Relaxed structures: HgTl2SnI4

Films of HgTl2SnI4 with (010) faces were cut to different thicknesses. Each has the bulk's composition, and bare surfaces. Indices refer to the conventional cell of the ordered crystal (C2/m). The in-plane lattice was held at the bulk's, and all atoms relaxed.

HgTl2SnI4 (C2/m), relaxed in HSE06:
{"group": "C2/m", "cell": {"a": 15.092, "b": 4.723, "c": 10.105, "beta": 112.5}, "sites": [["Hg", "2a", 0, 0, 0], ["I", "4i", 0.1214, 0, 0.4341], ["I", "4i", 0.1477, 0.5, 0.8225], ["Sn", "2d", 0, 0.5, 0.5], ["Tl", "4i", 0.2016, 0.5, 0.2081]]}

HgTl2SnI4 (C2/m), relaxed in r2SCAN+D3(BJ)-ATM:
{"group": "C2/m", "cell": {"a": 14.258, "b": 4.694, "c": 9.978, "beta": 112.18}, "sites": [["Hg", "2a", 0, 0, 0], ["I", "4i", 0.1254, 0, 0.4308], ["I", "4i", 0.1502, 0.5, 0.8255], ["Sn", "2d", 0, 0.5, 0.5], ["Tl", "4i", 0.1854, 0.5, 0.1974]]}

The (010) surface of HgTl2SnI4 (C2/m), 4.6 Å film, relaxed in HSE06:
16
Lattice="14.5845 0.3695 0 -3.2408 9.5724 0 0 0 15.3224" pbc="T T F"
Hg 5.672 4.971 4.714
I 9.053 1.431 6.102
I 2.291 8.511 6.102
I 0.203 2.193 7.035
I 11.141 7.749 7.035
Sn -1.62 4.786 7.296
Tl 8.07 4.631 7.385
Tl 3.274 5.311 7.385
Tl 12.186 0.71 7.938
Tl -0.843 9.232 7.938
Sn 7.292 0.185 8.026
I 5.469 2.778 8.288
I 5.875 7.164 8.288
I 11.203 3.91 9.221
I 0.14 6.032 9.221
Hg 0 0 10.609

The (010) surface of HgTl2SnI4 (C2/m), 4.6 Å film, relaxed in PBEsol:
16
Lattice="13.6398 0.0001 0 -3.2651 9.2849 0 0 0 15.3224" pbc="T T F"
Hg 5.187 4.642 5.154
I 8.526 1.273 5.977
I 1.848 8.012 5.977
I 0.286 2.188 7.061
I 10.088 7.097 7.061
Tl 7.62 4.379 7.37
Sn -1.633 4.642 7.388
Tl 2.754 4.906 7.37
Sn 6.82 0 7.934
Tl 11.207 0.264 7.953
Tl -0.832 9.021 7.953
I 4.901 2.454 8.261
I 5.474 6.831 8.261
I 10.301 3.37 9.345
I 0.074 5.915 9.345
Hg 0 0 10.169

The (010) surface of HgTl2SnI4 (C2/m), 4.6 Å film, relaxed in r2SCAN:
16
Lattice="14.2085 0.1531 0 -3.2971 9.4896 0 0 0 15.3224" pbc="T T F"
Hg 5.456 4.821 4.984
I 8.831 1.354 6.013
I 2.08 8.289 6.013
I 0.272 2.226 7.069
I 10.64 7.417 7.069
Tl 7.895 4.525 7.383
Sn -1.649 4.745 7.361
Tl 3.016 5.118 7.383
Tl 11.769 0.45 7.939
Tl -0.857 9.193 7.939
Sn 7.104 0.077 7.962
I 5.184 2.596 8.253
I 5.727 7.047 8.253
I 10.833 3.62 9.31
I 0.078 6.022 9.31
Hg 0 0 10.338

The (010) surface of HgTl2SnI4 (C2/m), 7.0 Å film, relaxed in HSE06:
24
Lattice="14.5845 0.3695 0 -3.2408 9.5724 0 0 0 17.6447" pbc="T T F"
Tl 3.173 0.192 6.49
I 1.05 3.254 6.469
Hg 5.672 4.971 6.482
I 10.294 6.688 6.469
Tl 8.171 9.75 6.49
I 8.67 1.964 6.561
Sn -1.62 4.786 6.644
I 2.674 7.978 6.561
Hg 0 0 8.822
Sn 7.292 0.185 8.822
I 4.586 1.932 8.822
I 11.909 3.368 8.822
Tl 8.546 4.753 8.822
Tl 2.798 5.189 8.822
I -0.565 6.574 8.822
I 6.758 8.009 8.822
Sn -1.62 4.786 11.001
I 8.67 1.964 11.084
I 2.674 7.978 11.084
Tl 3.173 0.192 11.155
I 1.05 3.254 11.176
Hg 5.672 4.971 11.163
I 10.294 6.688 11.176
Tl 8.171 9.75 11.155

The (010) surface of HgTl2SnI4 (C2/m), 7.0 Å film, relaxed in PBEsol:
24
Lattice="13.6398 0.0001 0 -3.2651 9.2849 0 0 0 17.6447" pbc="T T F"
I 8.127 1.764 6.543
I 2.247 7.521 6.543
I 0.883 2.905 6.551
Sn -1.633 4.642 6.586
I 9.492 6.38 6.551
Tl 11.031 0.137 6.67
Tl -0.656 9.148 6.67
Hg 5.187 4.642 6.822
Hg 0 0 8.822
Sn 6.82 0 8.822
I 4.134 1.667 8.822
I 10.937 2.976 8.822
Tl 7.79 4.369 8.822
Tl 2.585 4.916 8.822
I -0.562 6.309 8.822
I 6.241 7.618 8.822
Hg 5.187 4.642 10.823
Tl 11.031 0.137 10.974
Tl -0.656 9.148 10.974
I 8.127 1.764 11.102
I 0.883 2.905 11.094
Sn -1.633 4.642 11.059
I 9.492 6.38 11.094
I 2.247 7.521 11.102

The (010) surface of HgTl2SnI4 (C2/m), 7.0 Å film, relaxed in r2SCAN:
24
Lattice="14.2085 0.1531 0 -3.2971 9.4896 0 0 0 17.6447" pbc="T T F"
I 8.441 1.872 6.532
I 0.935 3.056 6.501
I 9.976 6.587 6.501
I 2.471 7.771 6.532
Tl 11.346 0.2 6.58
Sn -1.649 4.745 6.595
Tl -0.435 9.443 6.58
Hg 5.456 4.821 6.764
Hg 0 0 8.822
Sn 7.104 0.077 8.822
I 4.348 1.741 8.822
I 11.487 3.175 8.822
Tl 8.192 4.566 8.822
Tl 2.72 5.077 8.822
I -0.576 6.468 8.822
I 6.563 7.901 8.822
Hg 5.456 4.821 10.881
Tl 11.346 0.2 11.065
I 8.441 1.872 11.113
I 0.935 3.056 11.143
Sn -1.649 4.745 11.05
I 9.976 6.587 11.143
I 2.471 7.771 11.113
Tl -0.435 9.443 11.065

The (010) surface of HgTl2SnI4 (C2/m), 9.3 Å film, relaxed in HSE06:
32
Lattice="14.5845 0.3695 0 -3.2408 9.5724 0 0 0 19.9671" pbc="T T F"
I 8.484 1.982 6.282
I 2.86 7.959 6.282
I 0.887 2.879 6.434
I 10.457 7.063 6.434
Hg 5.672 4.971 6.539
Tl 11.671 0.535 6.587
Tl -0.327 9.407 6.587
Sn -1.62 4.786 6.751
Sn 7.292 0.185 8.279
Tl 2.678 4.774 8.438
Tl 8.666 5.168 8.438
I 4.471 1.687 8.72
I 11.78 3.366 8.737
I -0.437 6.576 8.737
I 6.873 8.255 8.72
Hg 0 0 9.251
Hg 5.672 4.971 10.716
I 8.476 1.974 11.23
I 1.201 3.284 11.247
I 10.142 6.658 11.247
I 2.868 7.967 11.23
Tl 2.994 0.197 11.529
Tl 8.35 9.745 11.529
Sn -1.62 4.786 11.688
Sn 7.292 0.185 13.216
Hg 0 0 13.428
Tl 8.585 4.805 13.38
Tl 2.759 5.136 13.38
I 4.785 2.092 13.533
I 6.559 7.849 13.533
I 11.772 3.358 13.685
I -0.429 6.584 13.685

The (010) surface of HgTl2SnI4 (C2/m), 9.3 Å film, relaxed in PBEsol:
32
Lattice="13.6398 0.0001 0 -3.2651 9.2849 0 0 0 19.9671" pbc="T T F"
I 8.099 1.857 6.274
I 2.276 7.428 6.274
I 0.758 2.69 6.579
I 9.616 6.595 6.579
Hg 5.187 4.642 6.73
Tl 11.202 0.356 6.803
Tl -0.827 8.928 6.803
Sn -1.633 4.642 6.944
Sn 6.82 0 8.22
Tl 7.87 4.613 8.543
Tl 2.504 4.672 8.543
I 4.13 1.567 8.767
I 6.245 7.718 8.767
I 10.936 2.899 9.029
I -0.562 6.386 9.029
Hg 0 0 9.243
Hg 5.187 4.642 10.724
I 7.891 1.743 10.938
I 2.484 7.541 10.938
I 1.058 3.076 11.2
I 9.317 6.209 11.2
Tl 10.957 0.029 11.424
Tl -0.582 9.256 11.424
Sn -1.633 4.642 11.747
Sn 6.82 0 13.023
Hg 0 0 13.237
Tl 7.625 4.286 13.164
Tl 2.749 4.999 13.164
I 4.429 1.952 13.388
I 5.945 7.333 13.388
I 10.728 2.785 13.693
I -0.354 6.5 13.693

The (010) surface of HgTl2SnI4 (C2/m), 9.3 Å film, relaxed in r2SCAN:
32
Lattice="14.2085 0.1531 0 -3.2971 9.4896 0 0 0 19.9671" pbc="T T F"
I 8.312 1.915 6.219
I 2.6 7.727 6.219
I 0.844 2.832 6.518
I 10.067 6.81 6.518
Tl 11.543 0.415 6.66
Hg 5.456 4.821 6.657
Tl -0.631 9.227 6.66
Sn -1.649 4.745 6.836
Sn 7.104 0.077 8.188
Tl 2.645 4.781 8.512
Tl 8.267 4.862 8.512
I 4.323 1.615 8.715
I 6.588 8.028 8.715
I 11.421 3.111 8.861
I -0.51 6.531 8.861
Hg 0 0 9.194
Hg 5.456 4.821 10.773
I 8.243 1.863 11.106
I 2.669 7.78 11.106
I 1.132 3.207 11.252
I 9.779 6.436 11.252
Tl 2.811 0.04 11.455
Tl 8.101 9.603 11.455
Sn -1.649 4.745 11.78
Sn 7.104 0.077 13.131
Hg 0 0 13.31
Tl 8.122 4.559 13.307
Tl 2.79 5.084 13.307
I 4.611 1.989 13.449
I 6.3 7.654 13.449
I 11.352 3.059 13.749
I -0.441 6.584 13.749

The (010) surface of HgTl2SnI4 (C2/m), 11.6 Å film, relaxed in HSE06:
40
Lattice="14.5845 0.3695 0 -3.2408 9.5724 0 0 0 22.2894" pbc="T T F"
I 1.047 3.172 6.41
Hg 5.672 4.971 6.391
I 10.296 6.77 6.41
I 8.581 1.896 6.484
I 2.763 8.046 6.484
Tl 3.043 0.155 6.569
Sn -1.62 4.786 6.638
Tl 8.3 9.787 6.569
Sn 7.292 0.185 8.636
Tl 8.569 4.803 8.62
Tl 2.774 5.139 8.62
I 11.897 3.329 8.707
I -0.553 6.613 8.707
I 4.6 1.927 8.769
I 6.744 8.015 8.769
Hg 0 0 8.908
Tl 3.064 0.184 11.145
I 8.626 2.079 11.145
I 1.142 3.327 11.145
Sn -1.62 4.786 11.145
Hg 5.672 4.971 11.145
I 10.202 6.615 11.145
I 2.718 7.863 11.145
Tl 8.28 9.758 11.145
Hg 0 0 13.381
I 4.6 1.927 13.521
I 6.744 8.015 13.521
I 11.897 3.329 13.583
I -0.553 6.613 13.583
Sn 7.292 0.185 13.654
Tl 8.569 4.803 13.669
Tl 2.774 5.139 13.669
Tl 3.043 0.155 15.721
Sn -1.62 4.786 15.652
Tl 8.3 9.787 15.721
I 8.581 1.896 15.806
I 2.763 8.046 15.806
I 1.047 3.172 15.88
Hg 5.672 4.971 15.899
I 10.296 6.77 15.88

The (010) surface of HgTl2SnI4 (C2/m), 11.6 Å film, relaxed in PBEsol:
40
Lattice="13.6398 0.0001 0 -3.2651 9.2849 0 0 0 22.2894" pbc="T T F"
I 8.022 1.725 6.447
I 2.353 7.559 6.447
I 0.943 2.949 6.581
I 9.432 6.336 6.581
Tl 10.986 0.074 6.707
Sn -1.633 4.642 6.704
Hg 5.187 4.642 6.664
Tl -0.611 9.211 6.707
Sn 6.82 0 8.641
Tl 7.723 4.349 8.714
Tl 2.651 4.936 8.714
I 10.943 2.852 8.797
I -0.568 6.433 8.797
Hg 0 0 8.887
I 4.196 1.717 8.857
I 6.178 7.567 8.857
Tl 2.585 0.021 11.145
I 8.002 1.795 11.145
I 1.037 3.091 11.145
Sn -1.633 4.642 11.145
Hg 5.187 4.642 11.145
I 9.337 6.194 11.145
I 2.373 7.49 11.145
Tl 7.79 9.264 11.145
Hg 0 0 13.402
I 4.196 1.717 13.433
I 6.178 7.567 13.433
I 10.943 2.852 13.493
I -0.568 6.433 13.493
Sn 6.82 0 13.648
Tl 7.723 4.349 13.575
Tl 2.651 4.936 13.575
Tl 10.986 0.074 15.582
Sn -1.633 4.642 15.586
Hg 5.187 4.642 15.626
Tl -0.611 9.211 15.582
I 0.943 2.949 15.708
I 9.432 6.336 15.708
I 8.022 1.725 15.843
I 2.353 7.559 15.843

The (010) surface of HgTl2SnI4 (C2/m), 11.6 Å film, relaxed in r2SCAN:
40
Lattice="14.2085 0.1531 0 -3.2971 9.4896 0 0 0 22.2894" pbc="T T F"
I 8.346 1.818 6.422
I 2.566 7.825 6.422
I 0.994 3.077 6.479
I 9.917 6.565 6.479
Tl 11.386 0.134 6.616
Sn -1.649 4.745 6.638
Hg 5.456 4.821 6.56
Tl -0.474 9.508 6.616
Sn 7.104 0.077 8.584
I 11.49 3.086 8.727
Tl 8.15 4.574 8.67
Tl 2.761 5.068 8.67
I -0.578 6.557 8.727
I 4.414 1.795 8.797
I 6.498 7.848 8.797
Hg 0 0 8.878
Tl 2.816 0.068 11.145
I 8.362 1.945 11.145
I 1.07 3.2 11.145
Sn -1.649 4.745 11.145
Hg 5.456 4.821 11.145
I 9.841 6.442 11.145
I 2.549 7.697 11.145
Tl 8.096 9.575 11.145
Hg 0 0 13.412
I 4.414 1.795 13.493
I 6.498 7.848 13.493
I 11.49 3.086 13.563
Tl 8.15 4.574 13.619
Tl 2.761 5.068 13.619
I -0.578 6.557 13.563
Sn 7.104 0.077 13.705
Tl 11.386 0.134 15.673
Sn -1.649 4.745 15.652
Hg 5.456 4.821 15.729
Tl -0.474 9.508 15.673
I 0.994 3.077 15.81
I 9.917 6.565 15.81
I 8.346 1.818 15.867
I 2.566 7.825 15.867

The (010) surface of HgTl2SnI4 (C2/m), 11.6 Å film, relaxed in r2SCAN+D3(BJ)-ATM:
40
Lattice="13.9808 0.0494 0 -3.3126 9.4115 0 0 0 22.2894" pbc="T T F"
I 8.146 1.799 6.399
I 2.523 7.662 6.399
Tl 11.183 0.08 6.535
I 0.967 3.025 6.489
Hg 5.334 4.73 6.543
I 9.702 6.436 6.489
Tl -0.515 9.38 6.535
Sn -1.656 4.706 6.634
Sn 6.99 0.025 8.588
I 11.254 2.963 8.733
Tl 7.937 4.475 8.695
Tl 2.731 4.986 8.695
I -0.586 6.498 8.733
I 4.308 1.716 8.81
I 6.36 7.745 8.81
Hg 0 0 8.93
Tl 11.275 0.06 11.145
I 8.197 1.871 11.145
I 1.03 3.131 11.145
Sn -1.656 4.706 11.145
Hg 5.334 4.73 11.145
I 9.638 6.329 11.145
I 2.472 7.59 11.145
Tl -0.606 9.401 11.145
Hg 0 0 13.359
I 4.308 1.716 13.48
I 6.36 7.745 13.48
I 11.254 2.963 13.556
Tl 7.937 4.475 13.594
Tl 2.731 4.986 13.594
I -0.586 6.498 13.556
Sn 6.99 0.025 13.702
Sn -1.656 4.706 15.656
Hg 5.334 4.73 15.747
Tl 11.183 0.08 15.754
I 0.967 3.025 15.8
I 9.702 6.436 15.8
Tl -0.515 9.38 15.754
I 8.146 1.799 15.89
I 2.523 7.662 15.89
